Relaxed structures: Zr2InN

In Zr2InN, one In atom in 8 was replaced by Al, Si or Bi. All runs used one cell of 32 atoms, in which the atoms and the lattice relaxed.

Al substituting for In in Zr2InN (P63/mmc), 1 in 8, relaxed in r2SCAN:
{"group": "P-6m2", "cell": {"a": 6.566, "c": 14.866}, "sites": [["Al", "1a", 0, 0, 0], ["In", "1f", "2/3", "1/3", 0.5], ["In", "3j", 0.5006, 0.0013, 0], ["In", "3k", 0.1669, 0.3338, 0.5], ["N", "2h", "1/3", "2/3", 0.2485], ["N", "6n", 0.3327, 0.1663, 0.2488], ["Zr", "2g", 0, 0, 0.3333], ["Zr", "2i", "2/3", "1/3", 0.1655], ["Zr", "6n", 0.0003, 0.5002, 0.3329], ["Zr", "6n", 0.1657, 0.3314, 0.1638]]}

Al substituting for In in Zr2InN (P63/mmc), 1 in 8, relaxed in PBEsol:
{"group": "P-6m2", "cell": {"a": 6.512, "c": 14.751}, "sites": [["Al", "1a", 0, 0, 0], ["In", "1f", "2/3", "1/3", 0.5], ["In", "3j", 0.5003, 0.0007, 0], ["In", "3k", 0.1669, 0.3337, 0.5], ["N", "2h", "1/3", "2/3", 0.2486], ["N", "6n", 0.3328, 0.1664, 0.249], ["Zr", "2g", 0, 0, 0.3332], ["Zr", "2i", "2/3", "1/3", 0.1656], ["Zr", "6n", 0.0003, 0.5002, 0.3328], ["Zr", "6n", 0.1658, 0.3316, 0.1643]]}

Al substituting for In in Zr2InN (P63/mmc), 1 in 8, relaxed in r2SCAN+SOC:
{"group": "P-6m2", "cell": {"a": 6.567, "c": 14.858}, "sites": [["Al", "1a", 0, 0, 0], ["In", "1f", "2/3", "1/3", 0.5], ["In", "3j", 0.5006, 0.0013, 0], ["In", "3k", 0.1669, 0.3338, 0.5], ["N", "2h", "1/3", "2/3", 0.2486], ["N", "6n", 0.3327, 0.1663, 0.2489], ["Zr", "2g", 0, 0, 0.3334], ["Zr", "2i", "2/3", "1/3", 0.1655], ["Zr", "6n", 0.0003, 0.5002, 0.333], ["Zr", "6n", 0.1657, 0.3314, 0.1638]]}

Al substituting for In in Zr2InN (P63/mmc), 1 in 8, relaxed in HSE06:
{"group": "P-6m2", "cell": {"a": 6.536, "c": 14.848}, "sites": [["Al", "1a", 0, 0, 0], ["In", "1f", "2/3", "1/3", 0.5], ["In", "3j", 0.5004, 0.0007, 0], ["In", "3k", 0.1669, 0.3338, 0.5], ["N", "2h", "1/3", "2/3", 0.2485], ["N", "6n", 0.3326, 0.1663, 0.2488], ["Zr", "2g", 0, 0, 0.3329], ["Zr", "2i", "2/3", "1/3", 0.1658], ["Zr", "6n", 0.0003, 0.5002, 0.3325], ["Zr", "6n", 0.1657, 0.3315, 0.1643]]}

Si substituting for In in Zr2InN (P63/mmc), 1 in 8, relaxed in r2SCAN:
{"group": "P-6m2", "cell": {"a": 6.565, "c": 14.766}, "sites": [["In", "1f", "2/3", "1/3", 0.5], ["In", "3j", 0.5037, 0.0074, 0], ["In", "3k", 0.1671, 0.3341, 0.5], ["N", "2h", "1/3", "2/3", 0.2466], ["N", "6n", 0.3309, 0.1655, 0.2476], ["Si", "1a", 0, 0, 0], ["Zr", "2g", 0, 0, 0.3323], ["Zr", "2i", "2/3", "1/3", 0.1653], ["Zr", "6n", 0.001, 0.5005, 0.3317], ["Zr", "6n", 0.1649, 0.3299, 0.1604]]}

Si substituting for In in Zr2InN (P63/mmc), 1 in 8, relaxed in PBEsol:
{"group": "P-6m2", "cell": {"a": 6.507, "c": 14.663}, "sites": [["In", "1f", "2/3", "1/3", 0.5], ["In", "3j", 0.5031, 0.0062, 0], ["In", "3k", 0.167, 0.3341, 0.5], ["N", "2h", "1/3", "2/3", 0.2466], ["N", "6n", 0.3312, 0.1656, 0.2478], ["Si", "1a", 0, 0, 0], ["Zr", "2g", 0, 0, 0.3322], ["Zr", "2i", "2/3", "1/3", 0.1654], ["Zr", "6n", 0.001, 0.5005, 0.3316], ["Zr", "6n", 0.165, 0.33, 0.161]]}

Si substituting for In in Zr2InN (P63/mmc), 1 in 8, relaxed in r2SCAN+SOC:
{"group": "P-6m2", "cell": {"a": 6.566, "c": 14.757}, "sites": [["In", "1f", "2/3", "1/3", 0.5], ["In", "3j", 0.5037, 0.0075, 0], ["In", "3k", 0.1671, 0.3341, 0.5], ["N", "2h", "1/3", "2/3", 0.2465], ["N", "6n", 0.331, 0.1655, 0.2476], ["Si", "1a", 0, 0, 0], ["Zr", "2g", 0, 0, 0.3323], ["Zr", "2i", "2/3", "1/3", 0.1653], ["Zr", "6n", 0.001, 0.5005, 0.3317], ["Zr", "6n", 0.1649, 0.3298, 0.1603]]}

Si substituting for In in Zr2InN (P63/mmc), 1 in 8, relaxed in HSE06:
{"group": "P-6m2", "cell": {"a": 6.532, "c": 14.753}, "sites": [["In", "1f", "2/3", "1/3", 0.5], ["In", "3j", 0.5034, 0.0067, 0], ["In", "3k", 0.167, 0.334, 0.5], ["N", "2h", "1/3", "2/3", 0.2467], ["N", "6n", 0.331, 0.1655, 0.2477], ["Si", "1a", 0, 0, 0], ["Zr", "2g", 0, 0, 0.332], ["Zr", "2i", "2/3", "1/3", 0.1657], ["Zr", "6n", 0.001, 0.5005, 0.3314], ["Zr", "6n", 0.165, 0.3299, 0.161]]}

Bi substituting for In in Zr2InN (P63/mmc), 1 in 8, relaxed in r2SCAN:
{"group": "P-6m2", "cell": {"a": 6.585, "c": 14.924}, "sites": [["Bi", "1a", 0, 0, 0], ["In", "1f", "2/3", "1/3", 0.5], ["In", "3j", 0.5021, 0.0041, 0], ["In", "3k", 0.1668, 0.3336, 0.5], ["N", "2h", "1/3", "2/3", 0.2509], ["N", "6n", 0.3322, 0.1661, 0.2512], ["Zr", "2g", 0, 0, 0.3342], ["Zr", "2i", "2/3", "1/3", 0.1661], ["Zr", "6n", 0.1672, 0.3345, 0.1657], ["Zr", "6n", 0.5001, 0.0001, 0.3338]]}

Bi substituting for In in Zr2InN (P63/mmc), 1 in 8, relaxed in PBEsol:
{"group": "P-6m2", "cell": {"a": 6.527, "c": 14.815}, "sites": [["Bi", "1a", 0, 0, 0], ["In", "1f", "2/3", "1/3", 0.5], ["In", "3j", 0.5017, 0.0034, 0], ["In", "3k", 0.1668, 0.3336, 0.5], ["N", "2h", "1/3", "2/3", 0.2509], ["N", "6n", 0.3324, 0.1662, 0.251], ["Zr", "2g", 0, 0, 0.334], ["Zr", "2i", "2/3", "1/3", 0.1664], ["Zr", "6n", 0.1672, 0.3345, 0.166], ["Zr", "6n", 0.5001, 0.0001, 0.3336]]}

Bi substituting for In in Zr2InN (P63/mmc), 1 in 8, relaxed in r2SCAN+SOC:
{"group": "P-6m2", "cell": {"a": 6.586, "c": 14.913}, "sites": [["Bi", "1a", 0, 0, 0], ["In", "1f", "2/3", "1/3", 0.5], ["In", "3j", 0.5021, 0.0041, 0], ["In", "3k", 0.1668, 0.3336, 0.5], ["N", "2h", "1/3", "2/3", 0.2508], ["N", "6n", 0.3323, 0.1662, 0.2512], ["Zr", "2g", 0, 0, 0.3342], ["Zr", "2i", "2/3", "1/3", 0.166], ["Zr", "6n", 0.1672, 0.3344, 0.1657], ["Zr", "6n", 0.5001, 0.0001, 0.3338]]}

Bi substituting for In in Zr2InN (P63/mmc), 1 in 8, relaxed in HSE06:
{"group": "P-6m2", "cell": {"a": 6.554, "c": 14.898}, "sites": [["Bi", "1a", 0, 0, 0], ["In", "1f", "2/3", "1/3", 0.5], ["In", "3j", 0.5021, 0.0042, 0], ["In", "3k", 0.1668, 0.3336, 0.5], ["N", "2h", "1/3", "2/3", 0.251], ["N", "6n", 0.3323, 0.1661, 0.2511], ["Zr", "2g", 0, 0, 0.3337], ["Zr", "2i", "2/3", "1/3", 0.1664], ["Zr", "6n", 0.1671, 0.3343, 0.1661], ["Zr", "6n", 0.5001, 0.0002, 0.3333]]}
